Relaxed structures: In4Ga

In In4Ga, a fraction x of the Ga atoms was replaced by Si. Every composition used one cell of 10 atoms with 2 of these sites, and the atoms and the lattice relaxed.

In4Ga (P-1), relaxed in HSE06:
{"group": "P-1", "cell": {"a": 5.97, "b": 6.006, "c": 8.134, "alpha": 82.08, "beta": 73.1, "gamma": 64.54}, "sites": [["Ga", "2i", 0.1305, 0.7703, 0.2034], ["In", "2i", 0.0358, 0.2579, 0.4064], ["In", "2i", 0.2314, 0.2371, 0.0033], ["In", "2i", 0.3732, 0.7202, 0.814], ["In", "2i", 0.4612, 0.2397, 0.6015]]}

In4Ga (P-1), relaxed in HISS:
{"group": "P-1", "cell": {"a": 5.965, "b": 5.984, "c": 8.056, "alpha": 71.94, "beta": 84.01, "gamma": 65.03}, "sites": [["Ga", "2i", 0.2341, 0.8634, 0.8011], ["In", "2i", 0.239, 0.2285, 0.0076], ["In", "2i", 0.2417, 0.4531, 0.6027], ["In", "2i", 0.2521, 0.0328, 0.4112], ["In", "2i", 0.2777, 0.6245, 0.1892]]}

In8GaSi (P1), relaxed in HSE06:
10
Lattice="5.9671 -0.1085 -0.4294 2.1189 5.4476 0.0713 1.9536 1.311 7.5626" pbc="T T T"
In 1.583 0.925 0.124
In 4.658 1.76 1.12
Si 3.002 4.002 1.555
In 5.519 4.707 2.807
In 1.484 2.179 3.029
In 8.624 4.821 3.964
In 4.369 1.876 4.587
Ga 7.214 2.642 5.499
In 5.291 4.743 6.198
In 8.454 5.596 7.141

In8GaSi (P1), relaxed in HISS:
10
Lattice="5.9236 -0.1382 -0.4319 2.0748 5.4233 0.0576 1.9267 1.2809 7.5301" pbc="T T T"
In 1.538 0.898 0.139
In 4.604 1.739 1.114
Si 2.963 3.951 1.527
In 5.454 4.681 2.762
In 1.429 2.193 3.02
In 8.562 4.762 3.934
In 4.305 1.821 4.589
Ga 7.151 2.591 5.464
In 5.239 4.657 6.154
In 8.379 5.538 7.074

In4Si (P-1), relaxed in r2SCAN:
{"group": "P-1", "cell": {"a": 5.693, "b": 5.875, "c": 8.389, "alpha": 78.29, "beta": 73.87, "gamma": 70.59}, "sites": [["In", "2i", 0.0925, 0.4784, 0.6603], ["In", "2i", 0.2117, 0.1584, 0.0055], ["In", "2i", 0.3235, 0.8944, 0.3846], ["In", "2i", 0.4737, 0.4413, 0.187], ["Si", "2i", 0.1648, 0.9648, 0.7234]]}

In4Si (P-1), relaxed in HSE06:
{"group": "P-1", "cell": {"a": 5.799, "b": 5.823, "c": 8.393, "alpha": 80.5, "beta": 72.34, "gamma": 68.97}, "sites": [["In", "2i", 0.1229, 0.4818, 0.6436], ["In", "2i", 0.197, 0.176, 0.004], ["In", "2i", 0.3169, 0.9303, 0.3758], ["In", "2i", 0.4575, 0.4449, 0.1924], ["Si", "2i", 0.1666, 0.9669, 0.7236]]}

In4Si (P-1), relaxed in HISS:
{"group": "P-1", "cell": {"a": 5.733, "b": 5.825, "c": 8.382, "alpha": 78.17, "beta": 72.99, "gamma": 69.42}, "sites": [["In", "2i", 0.1004, 0.484, 0.6553], ["In", "2i", 0.204, 0.1648, 0.0065], ["In", "2i", 0.3208, 0.9047, 0.3821], ["In", "2i", 0.469, 0.4416, 0.1883], ["Si", "2i", 0.1664, 0.9692, 0.7224]]}
